Relaxed structures: AuAsTe

Films of AuAsTe were cut with (001), (010) or (100) faces. Each has the bulk's composition, and bare surfaces. Indices refer to the conventional cell of the ordered crystal (P-1). The in-plane lattice was held at the bulk's, and all atoms relaxed.

The (001) surface of AuAsTe (P-1), 12.1 Å film, relaxed in PBEsol:
12
Lattice="4.086 0.0031 0 -0.9016 5.8475 0 0 0 22.5689" pbc="T T F"
As 2.471 0.082 6.575
Te 2.561 2.738 6.61
Au -0.444 5.726 8.1
Au 0.553 2.786 8.441
Te 1.612 5.676 9.909
As 2.671 2.554 10.018
As 3.323 2.654 12.551
Te -0.605 5.376 12.66
Au 1.355 2.419 14.128
Au 1.45 5.326 14.469
Te 3.433 2.47 15.959
As -0.562 5.123 15.994

The (010) surface of AuAsTe (P-1), 10.7 Å film, relaxed in PBEsol:
12
Lattice="6.6558 -0.0018 0 -0.5858 4.0438 0 0 0 22.4534" pbc="T T F"
Te -0.425 3.347 6.547
Au 4.866 1.147 7.283
As 3.183 3.048 8.017
As 0.721 3.413 8.944
Au 6.323 1.284 9.777
Te 4.317 3.119 10.454
Te 2.158 0.561 11.999
Au 0.152 2.396 12.677
As 5.753 0.267 13.51
As 3.292 0.632 14.436
Au 1.608 2.533 15.171
Te 0.244 0.335 15.907

The (100) surface of AuAsTe (P-1), 11.8 Å film, relaxed in PBEsol:
18
Lattice="5.9166 -0.0037 0 -2.4288 6.1968 0 0 0 24.6657" pbc="T T F"
Te 4.647 1.024 7.125
As 1.372 0.933 7.481
Au -1.293 3.338 8.367
Au 1.594 3.087 8.601
As -1.087 5.565 9.436
Te 1.672 5.51 9.672
Te 4.435 2.559 11.098
As 1.253 2.517 11.331
Au -1.419 4.967 12.24
Au 1.488 4.718 12.426
As 1.245 0.971 13.335
Te 3.98 0.926 13.568
Te -1.603 4.175 14.994
As 1.156 4.121 15.23
Au 0.905 0.402 16.065
Au 3.791 0.15 16.299
As 1.126 2.556 17.184
Te 3.768 2.461 17.541
